Computed properties of CoMnCS (Pmn21)

CoMnCS was derived from CoMnCTe (Pmn21; itself made from FeP by substitution) by replacing Te by S.

PBEsol: plane-wave DFT, gave the structure
MACE-MPA-0: machine-learned potential, relaxed for itself
r2SCAN: meta-GGA DFT, at the PBEsol geometry

Computing times, on virtual CPUs of a shared Intel Xeon (Granite Rapids) server
Method | k-points | One run
PBEsol | 12×5×7 | 2.2 min on 1 CPU
r2SCAN | 12×5×7 | 69 s on 1 CPU
HSEsol | 7×3×4 | 2.7 min on 2 CPUs
MACE-MPA-0 | n/a | under 1 s on 1 CPU
One run is the wall time to compute the 8-atom cell from scratch, at fixed geometry with those k-points, plus any analysis of its bands, orbitals and charges, which differs between methods.

The cell's proportions changed by 28% as it relaxed. The density of states is a broadened average over interpolated bands, and can be 20% or more from the value at the Fermi level itself. The properties listed below are for a state with no moment on Co or Mn. The formation energy's elemental references include diamond-cubic C, antiferromagnetic fcc Mn and the S8 molecule.

data_CoMnCS
_symmetry_space_group_name_H-M 'Pmn21'
_symmetry_Int_Tables_number 31
_cell_length_a 3.042
_cell_length_b 6.338
_cell_length_c 4.389
_cell_angle_alpha 90
_cell_angle_beta 90
_cell_angle_gamma 90
loop_
_atom_site_label
_atom_site_fract_x
_atom_site_fract_y
_atom_site_fract_z
C1 0 0.6155 0.0836
Mn1 0 0.5579 0.607
Co1 0 0.1978 0.7578
S1 0 0.9015 0.5515

Property | PBEsol | MACE-MPA-0 | r2SCAN
Formation energy (eV/atom) | −0.075 | −0.020 | n/a
Volume per atom (Å³) | 10.58 | 11.09 | n/a
Bulk modulus (GPa) | n/a | 111 | n/a
Density of states at E_F (states/eV per atom) | 0.60 | n/a | 0.52

It has no band gap in PBEsol, and the states at the Fermi level are mainly Mn d and Co d.

At 0 K, MACE-MPA-0 finds no imaginary vibration in a supercell of 32 atoms.